Relaxed structures: TiTe3

A uniaxial stress strained TiTe3 along [100]. Positive strain is tensile. The atoms and the rest of the lattice relaxed, so that the only stress is the imposed one.

TiTe3 (P21/m), -1.5% uniaxial strain along [100], relaxed in r2SCAN+D3(BJ) (VASP):
{"group": "P2_1/m", "cell": {"a": 5.801, "b": 3.754, "c": 9.98, "beta": 99.46}, "sites": [["Te", "2e", 0.081, 0.75, 0.8222], ["Te", "2e", 0.2688, 0.25, 0.547], ["Te", "2e", 0.3937, 0.25, 0.1622], ["Ti", "2e", 0.2102, 0.75, 0.3321]]}

TiTe3 (P21/m), -1.5% uniaxial strain along [100], relaxed in rev-vdW-DF2 (VASP):
{"group": "P2_1/m", "cell": {"a": 5.836, "b": 3.727, "c": 9.905, "beta": 98.49}, "sites": [["Te", "2e", 0.075, 0.75, 0.8282], ["Te", "2e", 0.2654, 0.25, 0.5496], ["Te", "2e", 0.4064, 0.25, 0.1628], ["Ti", "2e", 0.2108, 0.75, 0.3304]]}

TiTe3 (P21/m), +1.5% uniaxial strain along [100], relaxed in r2SCAN+D3(BJ) (VASP):
{"group": "P2_1/m", "cell": {"a": 5.977, "b": 3.739, "c": 9.92, "beta": 99.13}, "sites": [["Te", "2e", 0.0617, 0.75, 0.821], ["Te", "2e", 0.2725, 0.25, 0.5483], ["Te", "2e", 0.403, 0.25, 0.1631], ["Ti", "2e", 0.2237, 0.75, 0.3325]]}

TiTe3 (P21/m), +1.5% uniaxial strain along [100], relaxed in rev-vdW-DF2 (VASP):
{"group": "P2_1/m", "cell": {"a": 6.013, "b": 3.714, "c": 9.831, "beta": 98.28}, "sites": [["Te", "2e", 0.0627, 0.75, 0.8269], ["Te", "2e", 0.2677, 0.25, 0.5508], ["Te", "2e", 0.4104, 0.25, 0.1634], ["Ti", "2e", 0.2181, 0.75, 0.3305]]}

TiTe3 (P21/m), +3% uniaxial strain along [100], relaxed in r2SCAN+D3(BJ) (VASP):
{"group": "P2_1/m", "cell": {"a": 6.062, "b": 3.737, "c": 9.906, "beta": 99.34}, "sites": [["Te", "2e", 0.0524, 0.75, 0.8186], ["Te", "2e", 0.2762, 0.25, 0.5493], ["Te", "2e", 0.4035, 0.25, 0.1618], ["Ti", "2e", 0.2331, 0.75, 0.3334]]}

TiTe3 (P21/m), +3% uniaxial strain along [100], relaxed in rev-vdW-DF2 (VASP):
{"group": "P2_1/m", "cell": {"a": 6.099, "b": 3.714, "c": 9.805, "beta": 98.63}, "sites": [["Te", "2e", 0.0562, 0.75, 0.8237], ["Te", "2e", 0.2731, 0.25, 0.5514], ["Te", "2e", 0.4104, 0.25, 0.1616], ["Ti", "2e", 0.2269, 0.75, 0.3307]]}

TiTe3 (P21/m), +3% uniaxial strain along [100], other dimensions held, relaxed in r2SCAN+D3(BJ) (VASP):
{"group": "P2_1/m", "cell": {"a": 6.066, "b": 3.744, "c": 9.964, "beta": 99.68}, "sites": [["Te", "2e", 0.0541, 0.75, 0.8169], ["Te", "2e", 0.277, 0.25, 0.5488], ["Te", "2e", 0.4004, 0.25, 0.1623], ["Ti", "2e", 0.2331, 0.75, 0.334]]}

TiTe3 (P21/m), +3% uniaxial strain along [100], other dimensions held, relaxed in rev-vdW-DF2 (VASP):
{"group": "P2_1/m", "cell": {"a": 6.102, "b": 3.719, "c": 9.873, "beta": 98.44}, "sites": [["Te", "2e", 0.054, 0.75, 0.8227], ["Te", "2e", 0.2724, 0.25, 0.5508], ["Te", "2e", 0.4122, 0.25, 0.1636], ["Ti", "2e", 0.2276, 0.75, 0.3315]]}
